Relaxed structures from a DFT study of interstitial H in ZrO2 (Pca21)

They can include metastable forms and reference structures, such as a clean host or a free molecule. Learned potentials proposed many of the starting structures, and made any amorphous part.

A periodic cell (HO128Zr64, charge -1), relaxed in r2SCAN:
193
Lattice="0 10.1442 10.1948 0 10.1442 -10.1948 -10.5722 10.1442 0" pbc="T T T"
O -1.209 10.328 -8.914
O -3.874 15.041 -8.94
O -6.547 15.344 -8.918
O -9.144 20.093 -8.915
O -1.928 13.03 -8.376
O -7.216 18.076 -8.357
Zr -0.155 8.951 -7.655
Zr -2.794 11.338 -7.634
Zr -5.581 14.013 -7.575
Zr -8.09 16.357 -7.648
O -1.414 10.326 -6.366
O -4.054 15.008 -6.381
O -9.356 20.103 -6.374
O -6.606 15.626 -6.3
O -0.715 7.956 -5.828
O -3.322 12.301 -5.772
O -0.714 13.026 -5.834
O -8.642 17.427 -5.819
O -3.34 17.414 -5.83
O -5.948 18.184 -5.764
O -8.648 22.485 -5.845
O -5.933 13.057 -5.736
Zr -7.746 14.059 -5.185
Zr -2.479 8.963 -5.103
Zr -5.104 11.306 -5.077
Zr -2.49 14.037 -5.11
Zr -10.418 16.415 -5.085
Zr -5.093 16.43 -5.085
Zr -7.756 19.101 -5.095
Zr -10.412 21.471 -5.113
O -1.222 5.257 -3.82
O -3.858 9.951 -3.808
O -6.5 10.321 -3.814
O -1.217 10.332 -3.817
O -9.151 15.023 -3.84
O -3.86 15.038 -3.82
O -6.504 15.4 -3.811
O -1.219 15.399 -3.823
O -9.147 20.103 -3.819
O -3.861 20.109 -3.802
O -6.496 20.494 -3.801
O -9.152 25.176 -3.834
O -1.934 7.952 -3.277
O -7.223 13.014 -3.278
O -1.943 13.03 -3.264
O -9.867 17.404 -3.262
O -7.229 18.102 -3.262
O -1.938 18.093 -3.277
O -9.874 22.483 -3.307
O -7.232 23.175 -3.327
O -4.575 12.32 -3.247
O -4.575 17.422 -3.233
Zr -0.163 3.881 -2.562
Zr -2.806 6.257 -2.556
Zr -8.092 11.336 -2.557
Zr -5.469 14.024 -2.568
Zr -0.164 14.026 -2.563
Zr -8.086 16.383 -2.571
Zr -8.091 21.478 -2.566
Zr -5.454 8.951 -2.543
Zr -0.161 8.964 -2.548
Zr -2.803 11.33 -2.546
Zr -2.809 16.402 -2.544
Zr -5.453 19.127 -2.521
O -1.429 5.26 -1.275
O -4.074 9.952 -1.264
O -6.722 10.325 -1.264
O -1.43 10.328 -1.264
O -9.359 15.017 -1.282
O -4.075 15.021 -1.275
O -6.718 15.392 -1.273
O -1.432 15.4 -1.269
O -9.374 20.098 -1.261
O -9.367 25.189 -1.296
O -4.124 20.143 -1.233
O -6.763 20.478 -1.241
O -5.998 23.167 -0.905
O -8.695 22.511 -0.814
O -0.72 2.875 -0.731
O -3.365 7.261 -0.726
O -5.996 7.948 -0.715
O -0.718 7.946 -0.727
O -8.64 12.328 -0.72
O -3.35 12.325 -0.712
O -5.998 13.017 -0.726
O -0.718 13.02 -0.731
O -8.642 17.388 -0.727
O -3.356 17.411 -0.715
O -6.006 18.08 -0.726
O -0.721 18.097 -0.721
O -3.388 22.496 -0.692
O -8.643 27.553 -0.732
Zr -7.757 24.161 -0.077
Zr -2.495 3.895 -0.004
Zr -5.128 6.237 0.001
Zr -2.483 8.95 0.003
Zr -7.768 8.95 0.005
Zr -10.418 11.328 -0.008
Zr -5.128 11.32 -0.003
Zr -7.769 14.025 -0.009
Zr -2.482 14.028 -0.011
Zr -10.41 16.392 -0.016
Zr -5.129 16.387 -0.015
Zr -7.768 19.081 0.011
Zr -2.512 19.124 0.01
Zr -10.404 21.474 -0.007
Zr -10.41 26.548 -0.012
Zr -5.229 21.576 0.106
O -1.22 5.261 1.276
O -3.854 9.952 1.283
O -6.499 10.318 1.284
O -1.2 10.33 1.283
O -9.152 15.023 1.269
O -3.854 15.018 1.273
O -6.5 15.387 1.268
O -1.216 15.406 1.276
O -9.121 20.128 1.287
O -3.847 20.123 1.307
O -6.468 20.344 1.293
O -9.144 25.134 1.256
O -6.987 22.826 1.38
O -4.589 7.256 1.825
O -1.941 7.95 1.827
O -9.865 12.332 1.814
O -4.572 12.331 1.818
O -7.219 13.019 1.819
O -1.91 13.017 1.815
O -9.864 17.412 1.811
O -4.572 17.389 1.814
O -7.219 18.056 1.838
O -1.937 18.099 1.828
O -9.802 22.511 1.82
O -9.856 27.536 1.817
O -4.545 22.502 1.906
Zr -0.166 3.886 2.537
Zr -2.82 6.233 2.536
Zr -0.161 8.952 2.55
Zr -8.094 11.323 2.54
Zr -2.801 11.325 2.54
Zr -5.445 14.028 2.537
Zr -0.162 14.044 2.54
Zr -8.097 16.387 2.541
Zr -2.8 16.393 2.538
Zr -8.075 21.496 2.548
Zr -5.448 8.953 2.562
Zr -5.423 19.076 2.56
H -7.558 24.007 3.059
O -1.423 5.265 3.822
O -4.056 9.967 3.828
O -1.422 10.335 3.829
O -6.716 10.353 3.828
O -9.364 15.03 3.819
O -4.072 15.03 3.815
O -6.71 15.404 3.81
O -1.437 15.398 3.826
O -9.349 20.079 3.824
O -4.056 20.088 3.845
O -6.694 20.499 3.83
O -9.391 25.228 3.828
O -3.349 12.341 4.346
O -0.707 7.962 4.377
O -5.992 13.031 4.362
O -0.696 13.027 4.372
O -8.637 17.399 4.38
O -3.356 17.413 4.359
O -6 18.104 4.387
O -8.636 22.421 4.419
Zr -2.48 8.972 5.103
Zr -5.123 11.329 5.087
Zr -7.777 14.033 5.072
Zr -2.479 14.024 5.088
Zr -10.419 16.4 5.09
Zr -5.121 16.404 5.079
Zr -7.771 19.112 5.087
Zr -10.406 21.462 5.1
O -6.517 15.425 6.349
O -1.224 10.33 6.386
O -3.853 15.049 6.35
O -9.148 20.092 6.379
O -4.558 12.363 6.865
O -1.945 13.027 6.925
O -9.876 17.409 6.921
O -4.581 17.408 6.914
O -7.231 18.106 6.926
O -9.882 22.46 6.942
Zr -5.445 14.05 7.578
Zr -8.103 16.409 7.624
Zr -0.174 8.962 7.651
Zr -2.84 11.341 7.676
O -1.454 10.329 8.933
O -4.078 15.037 8.898
O -6.712 15.419 8.905
O -9.37 20.098 8.93

A periodic cell (HO128Zr64, atomic moments summing to 0.7 μB), relaxed in r2SCAN:
193
Lattice="0 10.1442 10.1948 0 10.1442 -10.1948 -10.5722 10.1442 0" pbc="T T T"
O -1.224 10.322 -8.92
O -3.845 15.041 -8.909
O -6.511 15.335 -8.921
O -9.151 20.089 -8.917
O -1.946 13.02 -8.371
O -7.207 18.069 -8.373
Zr -0.161 8.948 -7.655
Zr -2.818 11.328 -7.647
Zr -5.397 14.067 -7.589
Zr -8.085 16.358 -7.635
O -1.437 10.328 -6.375
O -4.026 15.032 -6.353
O -9.364 20.099 -6.372
O -6.617 15.56 -6.31
O -0.717 7.955 -5.829
O -3.358 12.337 -5.831
O -5.973 13.041 -5.831
O -0.712 13.021 -5.823
O -8.641 17.41 -5.816
O -3.346 17.418 -5.826
O -5.965 18.162 -5.769
O -8.642 22.473 -5.823
Zr -7.749 14.057 -5.156
Zr -2.487 8.961 -5.104
Zr -5.134 11.329 -5.092
Zr -2.477 14.031 -5.098
Zr -10.423 16.404 -5.095
Zr -5.106 16.425 -5.075
Zr -7.768 19.098 -5.099
Zr -10.415 21.464 -5.108
O -1.232 5.258 -3.819
O -3.86 9.956 -3.819
O -6.494 10.314 -3.811
O -1.22 10.328 -3.823
O -9.163 15.025 -3.83
O -3.857 15.031 -3.812
O -6.506 15.405 -3.798
O -1.216 15.399 -3.818
O -9.154 20.097 -3.821
O -3.865 20.102 -3.82
O -6.513 20.487 -3.814
O -9.156 25.169 -3.826
O -1.94 7.951 -3.274
O -4.566 12.333 -3.28
O -7.201 12.996 -3.298
O -1.934 13.022 -3.273
O -9.868 17.404 -3.269
O -7.229 18.101 -3.256
O -1.935 18.095 -3.272
O -9.869 22.475 -3.282
O -7.233 23.181 -3.255
O -4.575 17.411 -3.235
Zr -0.161 3.887 -2.564
Zr -0.165 8.956 -2.554
Zr -8.085 11.332 -2.554
Zr -2.807 11.325 -2.554
Zr -5.46 14.027 -2.559
Zr -0.171 14.022 -2.561
Zr -8.096 16.378 -2.566
Zr -5.456 19.112 -2.552
Zr -8.099 21.468 -2.558
Zr -2.811 6.255 -2.548
Zr -5.44 8.954 -2.542
Zr -2.804 16.399 -2.543
O -1.43 5.255 -1.271
O -4.07 9.956 -1.271
O -6.716 10.319 -1.264
O -1.428 10.326 -1.276
O -9.36 15.02 -1.275
O -4.073 15.021 -1.265
O -6.717 15.398 -1.262
O -1.427 15.395 -1.268
O -9.357 20.1 -1.273
O -4.074 20.097 -1.268
O -6.718 20.475 -1.267
O -9.356 25.172 -1.285
O -0.717 2.873 -0.727
O -3.361 7.257 -0.723
O -5.991 7.947 -0.717
O -0.712 7.95 -0.721
O -8.643 12.327 -0.727
O -3.356 12.326 -0.722
O -6.001 13.016 -0.727
O -0.715 13.021 -0.727
O -8.643 17.392 -0.722
O -3.35 17.394 -0.708
O -5.995 18.098 -0.714
O -0.713 18.09 -0.725
O -8.658 22.477 -0.735
O -3.365 22.476 -0.726
O -6.018 23.17 -0.719
O -8.639 27.537 -0.732
Zr -7.791 24.204 -0.103
Zr -2.483 3.885 -0.004
Zr -5.129 6.25 0.013
Zr -7.766 8.943 0.007
Zr -2.491 8.961 -0.015
Zr -10.415 11.32 -0.007
Zr -5.133 11.319 0.001
Zr -7.772 14.025 -0.006
Zr -2.489 14.028 -0.004
Zr -10.414 16.39 -0.008
Zr -5.126 16.389 -0.003
Zr -7.767 19.081 -0.024
Zr -2.489 19.1 -0.004
Zr -10.426 21.469 -0.007
Zr -5.131 21.473 -0.006
Zr -10.416 26.547 0.001
O -1.213 5.248 1.277
O -3.871 9.943 1.277
O -6.51 10.321 1.284
O -1.24 10.325 1.271
O -9.146 15.017 1.275
O -3.863 15.023 1.282
O -6.506 15.397 1.281
O -1.215 15.393 1.279
O -9.194 20.032 1.265
O -3.878 20.104 1.28
O -6.537 20.481 1.285
O -9.142 25.12 1.267
O -4.584 7.244 1.841
O -1.947 7.946 1.81
O -9.871 12.325 1.821
O -4.583 12.327 1.823
O -7.223 13.02 1.825
O -1.939 13.018 1.823
O -9.88 17.375 1.84
O -4.586 17.401 1.828
O -7.235 18.101 1.829
O -1.939 18.091 1.821
O -9.875 22.434 1.837
O -4.614 22.493 1.816
O -7.294 23.109 1.803
O -9.86 27.533 1.815
Zr -0.162 3.879 2.543
Zr -0.201 8.927 2.531
Zr -8.096 11.32 2.543
Zr -2.814 11.315 2.542
Zr -5.452 14.026 2.549
Zr -0.176 14.011 2.545
Zr -8.095 16.39 2.543
Zr -2.807 16.392 2.545
Zr -5.453 19.092 2.547
H -7.743 23.736 2.464
Zr -2.794 6.25 2.55
Zr -5.457 8.947 2.558
Zr -8.159 21.301 2.567
O -1.414 5.255 3.827
O -4.065 9.963 3.823
O -6.72 10.342 3.826
O -1.424 10.326 3.823
O -9.354 15.016 3.822
O -4.075 15.025 3.829
O -6.718 15.394 3.824
O -1.439 15.392 3.824
O -9.362 20.052 3.824
O -4.084 20.103 3.828
O -6.726 20.45 3.842
O -9.383 25.2 3.825
O -8.65 22.451 4.33
O -0.718 7.943 4.365
O -3.358 12.332 4.37
O -5.998 13.025 4.381
O -0.715 13.024 4.377
O -8.633 17.384 4.385
O -3.354 17.404 4.369
O -5.995 18.084 4.371
Zr -2.481 8.967 5.099
Zr -5.13 11.32 5.09
Zr -7.773 14.025 5.093
Zr -2.489 14.027 5.093
Zr -10.414 16.39 5.084
Zr -5.126 16.391 5.09
Zr -7.764 19.073 5.119
Zr -10.403 21.478 5.096
O -1.217 10.33 6.376
O -3.866 15.023 6.381
O -6.507 15.4 6.367
O -9.141 20.1 6.373
O -4.584 12.332 6.922
O -1.941 13.022 6.922
O -9.861 17.412 6.909
O -4.579 17.403 6.916
O -7.214 18.091 6.928
O -9.865 22.472 6.917
Zr -0.165 8.962 7.641
Zr -2.809 11.324 7.642
Zr -5.445 14.031 7.633
Zr -8.102 16.402 7.622
O -1.433 10.323 8.924
O -4.079 15.022 8.933
O -6.709 15.421 8.904
O -9.362 20.09 8.927

A periodic cell (HO128Zr64, charge -1), relaxed in r2SCAN:
193
Lattice="0 10.1442 10.1948 0 10.1442 -10.1948 -10.5722 10.1442 0" pbc="T T T"
O -1.216 10.335 -8.912
O -3.86 15.026 -8.925
O -6.503 15.413 -8.931
O -9.14 20.104 -8.915
O -1.925 13.027 -8.372
O -7.223 18.104 -8.366
Zr -0.162 8.965 -7.652
Zr -5.452 14.037 -7.665
Zr -8.093 16.405 -7.659
Zr -2.807 11.336 -7.645
O -1.435 10.334 -6.365
O -4.069 15.022 -6.373
O -6.709 15.406 -6.38
O -9.363 20.112 -6.365
O -0.718 7.956 -5.83
O -3.348 12.335 -5.821
O -5.999 13.013 -5.841
O -0.698 13.031 -5.824
O -8.642 17.41 -5.83
O -3.361 17.399 -5.829
O -5.996 18.097 -5.833
O -8.645 22.499 -5.817
Zr -2.487 8.961 -5.108
Zr -5.132 11.33 -5.098
Zr -7.764 14.042 -5.107
Zr -2.469 14.052 -5.114
Zr -10.417 16.402 -5.113
Zr -5.122 16.399 -5.112
Zr -7.767 19.106 -5.11
Zr -10.413 21.477 -5.089
O -1.218 5.256 -3.834
O -3.865 9.953 -3.819
O -6.511 10.349 -3.824
O -1.23 10.322 -3.82
O -9.152 15.025 -3.84
O -3.864 15.021 -3.828
O -6.496 15.399 -3.831
O -1.231 15.423 -3.838
O -9.145 20.08 -3.82
O -3.878 20.106 -3.818
O -6.507 20.473 -3.826
O -9.243 24.971 -3.765
O -1.942 7.947 -3.302
O -4.582 12.324 -3.272
O -7.223 13.029 -3.267
O -1.947 13.02 -3.284
O -9.87 17.4 -3.289
O -4.577 17.403 -3.287
O -7.214 18.09 -3.3
O -7.219 23.15 -3.277
O -1.973 18.132 -3.22
O -9.906 22.402 -3.228
Zr -0.168 3.88 -2.571
Zr -2.81 6.263 -2.56
Zr -0.165 8.957 -2.561
Zr -8.089 11.313 -2.564
Zr -5.441 14.03 -2.559
Zr -8.085 16.396 -2.578
Zr -2.799 16.394 -2.563
Zr -5.451 19.103 -2.567
Zr -5.447 8.972 -2.543
Zr -2.806 11.318 -2.547
Zr -0.189 14.006 -2.543
Zr -8.104 21.474 -2.549
O -1.436 5.237 -1.299
O -4.06 9.959 -1.26
O -6.708 10.343 -1.268
O -1.427 10.323 -1.256
O -9.343 15.004 -1.302
O -4.069 15.033 -1.278
O -6.709 15.398 -1.29
O -1.426 15.394 -1.276
O -9.366 20.083 -1.254
O -4.073 20.099 -1.27
O -6.715 20.471 -1.271
O -9.355 25.176 -1.27
O -0.732 7.922 -0.786
O -8.629 17.4 -0.786
O -5.987 18.092 -0.761
O -0.707 2.879 -0.733
O -3.342 7.26 -0.723
O -5.973 7.974 -0.698
O -8.629 12.322 -0.723
O -3.351 12.34 -0.733
O -5.982 13.024 -0.726
O -0.712 13.009 -0.694
O -3.345 17.4 -0.715
O -0.713 18.114 -0.695
O -8.633 22.475 -0.72
O -3.355 22.478 -0.729
O -5.994 23.17 -0.719
O -8.634 27.557 -0.725
Zr -10.416 16.379 -0.075
Zr -2.482 3.885 -0.009
Zr -5.124 6.261 -0.015
Zr -2.445 8.947 0.029
Zr -7.765 8.952 -0.013
Zr -10.407 11.334 0.002
Zr -5.113 11.325 0.003
Zr -7.757 14.019 -0.028
Zr -2.477 14.029 0
Zr -5.125 16.405 -0.016
Zr -7.771 19.096 -0.019
Zr -2.487 19.102 0.001
Zr -10.408 21.45 0.028
Zr -5.128 21.466 -0.001
Zr -7.774 24.19 -0.025
Zr -10.392 26.552 -0.023
O -1.211 5.248 1.249
O -6.495 15.384 1.248
O -3.834 9.955 1.285
O -6.49 10.332 1.281
O -1.163 10.288 1.313
O -9.15 15.008 1.255
O -3.858 15.029 1.275
O -1.214 15.409 1.269
O -9.095 20.096 1.307
O -3.86 20.101 1.285
O -6.486 20.476 1.287
O -9.143 25.182 1.27
O -9.861 17.406 1.629
O -7.164 18.059 1.729
O -4.569 7.265 1.818
O -9.865 12.337 1.83
O -4.566 12.332 1.826
O -7.218 13.02 1.813
O -1.931 13.018 1.827
O -4.574 17.407 1.82
O -1.941 18.107 1.836
O -9.852 22.496 1.818
O -4.571 22.484 1.819
O -7.219 23.184 1.818
O -9.866 27.555 1.823
O -1.898 7.934 1.858
Zr -0.16 3.905 2.546
Zr -2.794 6.246 2.542
Zr -5.444 8.957 2.539
Zr -8.092 11.334 2.547
Zr -5.451 14.026 2.53
Zr -0.158 14.043 2.529
Zr -8.107 16.409 2.464
Zr -2.807 16.402 2.534
Zr -5.461 19.1 2.541
Zr -2.774 11.304 2.556
Zr -8.091 21.489 2.564
Zr -0.051 8.846 2.659
O -1.412 5.248 3.801
O -4.082 9.957 3.828
O -6.718 10.336 3.826
O -4.071 15.021 3.819
O -9.312 15.094 3.824
O -6.718 15.437 3.8
O -1.434 15.412 3.818
O -4.093 20.099 3.832
O -9.399 20.235 3.84
O -6.746 20.431 3.837
O -9.361 25.187 3.812
O -1.445 10.304 3.854
O -8.896 17.763 3.9
O -3.351 12.329 4.375
O -6.003 13.038 4.362
O -0.718 13.04 4.357
O -3.38 17.414 4.363
O -6.066 18.054 4.374
O -8.643 22.519 4.386
O -0.748 7.93 4.465
Zr -2.5 8.949 5.108
Zr -5.134 11.335 5.086
Zr -2.488 14.036 5.083
Zr -7.768 14.065 5.088
Zr -5.123 16.379 5.085
Zr -7.789 19.05 5.109
Zr -10.44 21.496 5.106
Zr -10.284 16.421 5.167
H -8.297 16.64 5.61
O -1.237 10.345 6.392
O -3.853 15.032 6.371
O -6.473 15.352 6.371
O -9.17 20.07 6.376
O -4.574 12.332 6.914
O -1.932 13.018 6.904
O -4.595 17.403 6.92
O -9.86 22.468 6.935
O -9.938 17.371 7.018
O -7.228 18.172 6.999
Zr -2.811 11.324 7.638
Zr -8.114 16.379 7.559
Zr -0.188 8.982 7.665
Zr -5.444 14.018 7.654
O -1.431 10.337 8.935
O -4.067 15.03 8.92
O -6.709 15.409 8.9
O -9.359 20.108 8.926

A periodic cell (HO128Zr64, charge -1), relaxed in r2SCAN:
193
Lattice="0 10.1442 10.1948 0 10.1442 -10.1948 -10.5722 10.1442 0" pbc="T T T"
O -1.201 10.335 -8.912
O -3.854 15.039 -8.918
O -6.498 15.409 -8.92
O -9.142 20.104 -8.912
O -1.932 13.045 -8.37
O -7.22 18.106 -8.361
Zr -0.166 8.958 -7.656
Zr -5.445 14.043 -7.66
Zr -8.089 16.404 -7.658
Zr -2.806 11.351 -7.641
O -1.447 10.313 -6.364
O -4.073 15.042 -6.378
O -6.718 15.412 -6.373
O -9.369 20.103 -6.366
O -0.758 7.93 -5.83
O -3.352 12.372 -5.809
O -5.999 13.04 -5.831
O -0.706 13.023 -5.831
O -8.66 17.413 -5.831
O -3.354 17.411 -5.829
O -5.999 18.099 -5.83
O -8.632 22.481 -5.82
Zr -2.494 8.951 -5.105
Zr -5.146 11.354 -5.088
Zr -7.772 14.039 -5.108
Zr -2.476 14.043 -5.106
Zr -10.412 16.393 -5.105
Zr -5.128 16.403 -5.108
Zr -7.77 19.106 -5.108
Zr -10.409 21.48 -5.098
O -1.175 5.197 -3.816
O -3.875 9.934 -3.816
O -6.512 10.339 -3.804
O -1.223 10.353 -3.822
O -9.133 15.031 -3.82
O -3.861 15.027 -3.835
O -6.499 15.399 -3.829
O -1.209 15.401 -3.828
O -9.152 20.093 -3.82
O -3.856 20.074 -3.821
O -6.519 20.46 -3.821
O -9.152 25.164 -3.824
O -1.933 7.994 -3.251
O -4.573 12.327 -3.261
O -7.215 13.016 -3.289
O -1.937 13.032 -3.267
O -9.874 17.403 -3.273
O -4.58 17.399 -3.283
O -7.222 18.088 -3.3
O -1.924 18.09 -3.297
O -9.866 22.468 -3.269
O -7.235 23.159 -3.282
Zr -2.827 6.218 -2.641
Zr -0.171 8.964 -2.551
Zr -8.091 11.321 -2.557
Zr -2.802 11.321 -2.557
Zr -5.45 14.026 -2.566
Zr -0.155 14.031 -2.557
Zr -8.092 16.405 -2.558
Zr -2.796 16.397 -2.573
Zr -5.449 19.103 -2.559
Zr -0.152 3.867 -2.536
Zr -5.465 8.977 -2.531
Zr -8.095 21.456 -2.546
O -1.423 5.262 -1.291
O -4.075 9.966 -1.266
O -6.713 10.333 -1.261
O -1.428 10.333 -1.27
O -9.351 15.029 -1.271
O -4.056 15.008 -1.296
O -6.718 15.382 -1.294
O -1.421 15.398 -1.285
O -9.351 20.098 -1.263
O -4.073 20.079 -1.255
O -6.712 20.467 -1.255
O -9.356 25.174 -1.274
O -3.34 17.398 -0.773
O -6.013 18.07 -0.776
O -0.699 18.091 -0.761
O -0.705 2.882 -0.711
O -3.353 7.274 -0.74
O -5.998 7.962 -0.706
O -0.695 7.966 -0.711
O -8.639 12.334 -0.733
O -3.343 12.326 -0.72
O -5.992 13.022 -0.731
O -0.7 13.02 -0.727
O -8.629 17.404 -0.723
O -8.636 22.48 -0.729
O -3.344 22.47 -0.711
O -6 23.152 -0.678
O -8.629 27.545 -0.717
Zr -5.126 16.383 -0.062
Zr -2.486 3.903 -0.022
Zr -5.103 6.261 -0.018
Zr -2.483 8.948 -0.009
Zr -7.768 8.956 0.001
Zr -10.41 11.322 -0.002
Zr -5.119 11.335 0.005
Zr -7.766 14.029 -0.008
Zr -2.47 14.023 -0.021
Zr -10.411 16.404 -0.015
Zr -7.737 19.09 0.025
Zr -2.479 19.098 -0.02
Zr -5.117 21.448 0.022
Zr -10.401 21.467 0.002
Zr -7.767 24.171 0.007
Zr -10.408 26.549 -0.015
O -1.214 5.269 1.266
O -3.85 9.963 1.284
O -6.497 10.335 1.283
O -1.203 10.333 1.282
O -9.143 15.027 1.274
O -3.861 15.014 1.259
O -6.495 15.395 1.253
O -1.205 15.386 1.253
O -9.121 20.103 1.284
O -3.814 20.096 1.304
O -6.451 20.435 1.314
O -9.141 25.177 1.28
O -4.577 17.408 1.66
O -1.879 18.068 1.736
O -4.571 7.271 1.819
O -1.933 7.957 1.825
O -9.856 12.34 1.822
O -4.577 12.338 1.834
O -7.209 13.027 1.822
O -1.931 13.024 1.817
O -9.854 17.412 1.816
O -9.853 22.479 1.825
O -4.569 22.494 1.822
O -7.22 23.166 1.838
O -9.854 27.556 1.816
O -7.191 18.083 1.853
Zr -0.16 3.894 2.533
Zr -2.803 6.261 2.541
Zr -5.443 8.967 2.544
Zr -0.155 8.959 2.539
Zr -5.444 14.05 2.549
Zr -0.162 14.028 2.538
Zr -8.077 16.392 2.543
Zr -2.813 16.417 2.475
Zr -8.088 11.336 2.55
Zr -2.805 11.34 2.556
Zr -5.356 19.014 2.64
Zr -8.066 21.453 2.558
O -1.42 5.264 3.817
O -4.072 9.969 3.832
O -6.716 10.334 3.829
O -1.428 10.337 3.826
O -9.352 15.027 3.823
O -4.027 15.08 3.822
O -6.698 15.39 3.804
O -1.425 15.446 3.804
O -9.364 20.103 3.827
O -4.102 20.225 3.838
O -9.358 25.172 3.825
O -6.726 20.454 3.854
O -3.556 17.73 3.957
O -0.707 7.953 4.361
O -3.357 12.357 4.391
O -5.986 13.031 4.375
O -0.72 13.04 4.364
O -8.644 17.401 4.366
O -6.02 18.073 4.443
O -8.638 22.478 4.374
Zr -2.478 8.963 5.087
Zr -5.123 11.336 5.111
Zr -7.753 14.054 5.085
Zr -2.485 14.086 5.098
Zr -10.407 16.4 5.085
Zr -7.774 19.091 5.107
Zr -10.419 21.482 5.085
Zr -4.99 16.413 5.166
H -3.014 16.505 5.611
O -1.215 10.326 6.367
O -6.523 15.423 6.364
O -9.155 20.104 6.374
O -3.977 14.78 6.452
O -1.932 13.004 6.928
O -9.857 17.404 6.907
O -9.857 22.471 6.915
O -4.631 12.236 6.989
O -4.631 17.373 6.996
O -7.246 18.126 6.966
Zr -0.158 8.959 7.627
Zr -2.815 11.329 7.646
Zr -8.083 16.392 7.633
Zr -5.486 13.997 7.662
O -1.421 10.326 8.921
O -4.07 15.031 8.935
O -6.715 15.39 8.926
O -9.354 20.098 8.924

A periodic cell (HO64Zr32, charge +1), relaxed in HSE06:
97
Lattice="10.5722 0 0 5.2861 -10.1442 0 5.2861 0 -10.1948" pbc="T T T"
Zr 16.024 -8.953 -10.189
Zr 10.742 -8.943 -10.186
Zr 8.081 -1.175 -10.182
O 9.355 -4.857 -8.956
O 14.657 -9.957 -8.916
O 19.936 -9.958 -8.915
O 12.001 -5.233 -8.924
O 17.299 -5.235 -8.91
O 14.653 -4.885 -8.921
O 12.009 -0.167 -8.921
O 6.724 -0.146 -8.912
O 11.296 -7.919 -8.372
O 16.594 -7.928 -8.383
O 8.671 -7.251 -8.36
O 13.937 -7.263 -8.38
O 6.011 -2.851 -8.389
O 11.293 -2.866 -8.386
O 8.645 -2.184 -8.373
O 13.937 -2.192 -8.379
Zr 10.415 -6.191 -7.776
Zr 18.342 -8.948 -7.654
Zr 15.697 -6.245 -7.651
Zr 5.127 -1.177 -7.659
Zr 10.416 -1.172 -7.656
Zr 13.066 -8.941 -7.635
Zr 7.762 -3.867 -7.636
Zr 13.057 -3.866 -7.645
O 14.449 -9.961 -6.368
O 9.185 -9.919 -6.352
O 11.74 -5.296 -6.357
O 6.47 -5.229 -6.357
O 9.125 -4.938 -6.393
O 14.409 -4.894 -6.37
O 6.538 -0.218 -6.369
O 11.809 -0.165 -6.37
O 9.867 -2.207 -5.853
O 12.499 -7.96 -5.801
O 7.281 -7.922 -5.833
O 15.165 -7.276 -5.839
O 7.229 -2.885 -5.812
O 12.508 -2.88 -5.836
O 4.576 -2.177 -5.843
O 9.966 -7.223 -5.744
H 10.704 -6.666 -5.462
Zr 10.804 -9.104 -5.053
Zr 16.045 -8.957 -5.089
Zr 13.428 -6.269 -5.083
Zr 8.025 -6.206 -5.062
Zr 5.44 -3.858 -5.086
Zr 10.742 -3.867 -5.088
Zr 8.136 -1.201 -5.105
Zr 13.388 -1.184 -5.093
O 9.383 -9.994 -3.805
O 14.675 -9.971 -3.824
O 12.011 -5.265 -3.829
O 6.722 -5.223 -3.81
O 9.375 -4.904 -3.835
O 14.664 -4.907 -3.824
O 6.742 -0.19 -3.82
O 12.03 -0.164 -3.817
O 11.29 -7.954 -3.288
O 6.015 -7.923 -3.297
O 8.641 -7.26 -3.278
O 13.949 -7.277 -3.275
O 6.002 -2.865 -3.273
O 11.292 -2.866 -3.297
O 3.366 -2.219 -3.302
O 8.665 -2.2 -3.292
Zr 13.046 -3.889 -2.552
Zr 7.77 -8.94 -2.535
Zr 13.058 -8.945 -2.536
Zr 5.126 -6.254 -2.528
Zr 10.407 -6.269 -2.535
Zr 7.776 -3.864 -2.539
Zr 5.116 -1.204 -2.515
Zr 10.422 -1.178 -2.536
O 9.128 -9.964 -1.263
O 14.424 -9.956 -1.271
O 6.498 -5.23 -1.271
O 11.776 -5.241 -1.269
O 3.845 -4.89 -1.284
O 9.139 -4.889 -1.276
O 1.203 -0.158 -1.266
O 6.492 -0.163 -1.273
O 1.923 -2.854 -0.751
O 7.207 -7.923 -0.738
O 12.502 -7.931 -0.738
O 9.854 -7.269 -0.733
O 4.574 -7.249 -0.71
O 7.212 -2.847 -0.746
O 4.561 -2.189 -0.73
O 9.854 -2.192 -0.736
Zr 8.105 -6.25 -0.002
Zr 13.365 -6.241 -0.009
Zr 5.461 -3.858 -0.019
Zr 10.741 -3.873 0.001
Zr 8.099 -1.169 -0.002
